Computed properties of PbGe8Si3 (P3m1)

This crystal was built from SnGe8Si3 (P3m1; itself made from Ge by substitution) by replacing Sn by Pb.

We optimised the atoms and lattice with plane-wave r2SCAN in VASP, keeping the symmetry. For comparison we relaxed it with the machine-learned potential MACE-MPA-0.

Computing times, on virtual CPUs of a shared AMD EPYC server
Method | k-points | One run
r2SCAN (VASP) | 10×10×2 | not given
r2SCAN (GPAW) | 10×10×2 | 13 min on 8 CPUs
SCAN (VASP) | 10×10×2 | not given
MS1 (VASP) | 10×10×2 | not given
HSE06 (VASP) | 10×10×2 | not given
MACE-MPA-0 | n/a | under 1 s on 1 CPU
One run is the wall time to compute the 12-atom cell from scratch, at fixed geometry with those k-points, plus any analysis of its bands, orbitals and charges, which differs between methods. HSE06 (VASP) takes its exact exchange from every second k-point along each axis.

Formation energy (eV/atom): r2SCAN gives 0.120, MACE-MPA-0 gives 0.103
Volume per atom (Å³): r2SCAN gives 23.36, MACE-MPA-0 gives 23.98
Bulk modulus (GPa): MACE-MPA-0 gives 68

It has no band gap in r2SCAN. It has none in HSE06 either.

At 0 K, MACE-MPA-0 finds no imaginary vibration in a supercell of 48 atoms. In r2SCAN it is unstable against its elements.

The crystal is trigonal (P3m1). Its primitive cell in fractional coordinates:
a, b, c = 4.02, 4.02, 20.028 Å; α, β, γ = 90°, 90°, 120°
Si 0.6667 0.3333 0.133
Si 0.3333 0.6667 0.5267
Si 0.6667 0.3333 0.6864
Ge 0.6667 0.3333 0.0134
Ge 0.3333 0.6667 0.3237
Ge 0.6667 0.3333 0.3644
Ge 0.6667 0.3333 0.4885
Ge 0.3333 0.6667 0.6478
Ge 0.3333 0.6667 0.8486
Ge 0.6667 0.3333 0.8072
Ge 0.3333 0.6667 0.9719
Pb 0.3333 0.6667 0.1882